Computed properties of Ta3Se3S (Cm)

Ta3Se3S was built from Ta3Te4 (C2/m; itself made from V3Te4 by substitution) by replacing Te by S, then replacing 75% of the S by Se in an ordered pattern.

The geometry is from PBE (420 eV cutoff) under symmetry constraints. Values from the machine-learned potential MACE-MPA-0 follow a separate relaxation.

Computing times, on virtual CPUs of a shared Intel Xeon (Granite Rapids) server
Method | k-points | One run
PBE | 12×7×12 | 5.2 min on 2 CPUs
r2SCAN | 12×7×12 | 2.6 min on 2 CPUs
MACE-MPA-0 | n/a | under 1 s on 1 CPU
One run is the wall time to compute the 7-atom cell from scratch, at fixed geometry with those k-points, plus any analysis of its bands, orbitals and charges, which differs between methods.

A machine-learned potential finds that this structure, once disturbed, distorts and gains at least 24 meV per atom. The density of states is a broadened average over interpolated bands, and can be 20% or more from the value at the Fermi level itself. The formation energy's elemental references include the S8 molecule.

The crystal is monoclinic (Cm). Its primitive cell in JSON:
{"lattice_angstrom": [[0.0, 3.3159, 0.0], [-2.5053, 0.0, 5.7653], [7.0082, -1.658, 0.0276]], "species": ["S", "Se", "Se", "Se", "Ta", "Ta", "Ta"], "fractional": [[0.6402, 0.978, 0.2804], [0.3633, 0.0299, 0.7266], [0.0982, 0.4449, 0.1963], [0.8973, 0.5535, 0.7947], [0.2528, 0.3164, 0.5056], [0.7425, 0.6798, 0.4851], [0.0056, 0.9974, 0.0113]]}

Property | Method and value
Formation energy (eV/atom) | PBE gives −0.692, MACE-MPA-0 gives −0.693
Volume per atom (Å³) | PBE gives 19.17, MACE-MPA-0 gives 19.08
Bulk modulus (GPa) | MACE-MPA-0 gives 108
Density of states within 0.4 eV of E_F (states/eV per atom) | PBE gives 0.47

It has no band gap in PBE, and the states at the Fermi level are mainly Ta d.

At 0 K, MACE-MPA-0 finds it unstable, with imaginary vibration in a supercell of 56 atoms (down to 63i cm⁻¹).